Relaxed structures: Pt3Au

In Pt3Au, every Pt atom was replaced by Pd or Ir. Each began in the structure of Pt3Au, and the atoms and the lattice relaxed within its symmetry.

Pt3Au (Cmmm), relaxed in LDA (GPAW):
{"group": "Cmmm", "cell": {"a": 5.57, "b": 7.903, "c": 2.766}, "sites": [["Au", "2b", 0, 0.5, 0], ["Pt", "2a", 0, 0, 0], ["Pt", "4f", 0.25, 0.25, 0.5]]}

Pt3Au (Cmmm), relaxed in r2SCAN+SOC (our DFT code):
{"group": "Cmmm", "cell": {"a": 5.618, "b": 8.032, "c": 2.795}, "sites": [["Au", "2b", 0, 0.5, 0], ["Pt", "2a", 0, 0, 0], ["Pt", "4f", 0.25, 0.25, 0.5]]}

Pt3Au (Cmmm), relaxed in TM (VASP):
{"group": "Cmmm", "cell": {"a": 5.602, "b": 7.971, "c": 2.78}, "sites": [["Au", "2b", 0, 0.5, 0], ["Pt", "2a", 0, 0, 0], ["Pt", "4f", 0.25, 0.25, 0.5]]}

Pt3Au (Cmmm), relaxed in HSE06 (our DFT code):
{"group": "Cmmm", "cell": {"a": 5.552, "b": 8.173, "c": 2.765}, "sites": [["Au", "2b", 0, 0.5, 0], ["Pt", "2a", 0, 0, 0], ["Pt", "4f", 0.25, 0.25, 0.5]]}

Pt3Au (Cmmm), relaxed in optB88-vdW (SIESTA):
{"group": "Cmmm", "cell": {"a": 5.684, "b": 8.169, "c": 2.821}, "sites": [["Au", "2b", 0, 0.5, 0], ["Pt", "2a", 0, 0, 0], ["Pt", "4f", 0.25, 0.25, 0.5]]}

Pd3Au (Cmmm), relaxed in LDA (GPAW):
{"group": "Cmmm", "cell": {"a": 5.514, "b": 7.803, "c": 2.761}, "sites": [["Au", "2b", 0, 0.5, 0], ["Pd", "2a", 0, 0, 0], ["Pd", "4f", 0.25, 0.25, 0.5]]}

Pd3Au (Cmmm), relaxed in r2SCAN+SOC (our DFT code):
{"group": "Cmmm", "cell": {"a": 5.586, "b": 7.943, "c": 2.797}, "sites": [["Au", "2b", 0, 0.5, 0], ["Pd", "2a", 0, 0, 0], ["Pd", "4f", 0.25, 0.25, 0.5]]}

Pd3Au (Cmmm), relaxed in HSE06 (our DFT code):
{"group": "Cmmm", "cell": {"a": 5.542, "b": 8.122, "c": 2.772}, "sites": [["Au", "2b", 0, 0.5, 0], ["Pd", "2a", 0, 0, 0], ["Pd", "4f", 0.25, 0.25, 0.5]]}

Ir3Au (Cmmm), relaxed in r2SCAN (our DFT code):
{"group": "Cmmm", "cell": {"a": 5.531, "b": 7.789, "c": 2.77}, "sites": [["Au", "2b", 0, 0.5, 0], ["Ir", "2a", 0, 0, 0], ["Ir", "4f", 0.25, 0.25, 0.5]]}

Ir3Au (Cmmm), relaxed in PBEsol (our DFT code):
{"group": "Cmmm", "cell": {"a": 5.5, "b": 7.756, "c": 2.758}, "sites": [["Au", "2b", 0, 0.5, 0], ["Ir", "2a", 0, 0, 0], ["Ir", "4f", 0.25, 0.25, 0.5]]}

Ir3Au (Cmmm), relaxed in LDA (GPAW):
{"group": "Cmmm", "cell": {"a": 5.475, "b": 7.723, "c": 2.744}, "sites": [["Au", "2b", 0, 0.5, 0], ["Ir", "2a", 0, 0, 0], ["Ir", "4f", 0.25, 0.25, 0.5]]}

Ir3Au (Cmmm), relaxed in r2SCAN+SOC (our DFT code):
{"group": "Cmmm", "cell": {"a": 5.538, "b": 7.791, "c": 2.769}, "sites": [["Au", "2b", 0, 0.5, 0], ["Ir", "2a", 0, 0, 0], ["Ir", "4f", 0.25, 0.25, 0.5]]}

Ir3Au (Cmmm), relaxed in TM (VASP):
{"group": "Cmmm", "cell": {"a": 5.511, "b": 7.76, "c": 2.759}, "sites": [["Au", "2b", 0, 0.5, 0], ["Ir", "2a", 0, 0, 0], ["Ir", "4f", 0.25, 0.25, 0.5]]}

Ir3Au (Cmmm), relaxed in HSE06 (our DFT code):
{"group": "Cmmm", "cell": {"a": 5.539, "b": 7.716, "c": 2.757}, "sites": [["Au", "2b", 0, 0.5, 0], ["Ir", "2a", 0, 0, 0], ["Ir", "4f", 0.25, 0.25, 0.5]]}

Ir3Au (Cmmm), relaxed in optB88-vdW (SIESTA):
{"group": "Cmmm", "cell": {"a": 5.595, "b": 7.9, "c": 2.797}, "sites": [["Au", "2b", 0, 0.5, 0], ["Ir", "2a", 0, 0, 0], ["Ir", "4f", 0.25, 0.25, 0.5]]}

Ir3Au (Cmmm), held on the lattice of Pt3Au, relaxed in r2SCAN (our DFT code):
{"group": "Cmmm", "cell": {"a": 5.632, "b": 8.034, "c": 2.791}, "sites": [["Au", "2b", 0, 0.5, 0], ["Ir", "2a", 0, 0, 0], ["Ir", "4f", 0.25, 0.25, 0.5]]}

Ir3Au (Cmmm), held on the lattice of Pt3Au, relaxed in PBEsol (our DFT code):
{"group": "Cmmm", "cell": {"a": 5.604, "b": 7.946, "c": 2.781}, "sites": [["Au", "2b", 0, 0.5, 0], ["Ir", "2a", 0, 0, 0], ["Ir", "4f", 0.25, 0.25, 0.5]]}

Ir3Au (Cmmm), held on the lattice of Pt3Au, relaxed in LDA (GPAW):
{"group": "Cmmm", "cell": {"a": 5.57, "b": 7.904, "c": 2.766}, "sites": [["Au", "2b", 0, 0.5, 0], ["Ir", "2a", 0, 0, 0], ["Ir", "4f", 0.25, 0.25, 0.5]]}

Ir3Au (Cmmm), held on the lattice of Pt3Au, relaxed in r2SCAN+SOC (our DFT code):
{"group": "Cmmm", "cell": {"a": 5.618, "b": 8.031, "c": 2.795}, "sites": [["Au", "2b", 0, 0.5, 0], ["Ir", "2a", 0, 0, 0], ["Ir", "4f", 0.25, 0.25, 0.5]]}

Ir3Au (Cmmm), held on the lattice of Pt3Au, relaxed in TM (VASP):
{"group": "Cmmm", "cell": {"a": 5.602, "b": 7.971, "c": 2.781}, "sites": [["Au", "2b", 0, 0.5, 0], ["Ir", "2a", 0, 0, 0], ["Ir", "4f", 0.25, 0.25, 0.5]]}

Ir3Au (Cmmm), held on the lattice of Pt3Au, relaxed in HSE06 (our DFT code):
{"group": "Cmmm", "cell": {"a": 5.553, "b": 8.17, "c": 2.766}, "sites": [["Au", "2b", 0, 0.5, 0], ["Ir", "2a", 0, 0, 0], ["Ir", "4f", 0.25, 0.25, 0.5]]}

Ir3Au (Cmmm), held on the lattice of Pt3Au, relaxed in optB88-vdW (SIESTA):
{"group": "Cmmm", "cell": {"a": 5.683, "b": 8.169, "c": 2.821}, "sites": [["Au", "2b", 0, 0.5, 0], ["Ir", "2a", 0, 0, 0], ["Ir", "4f", 0.25, 0.25, 0.5]]}
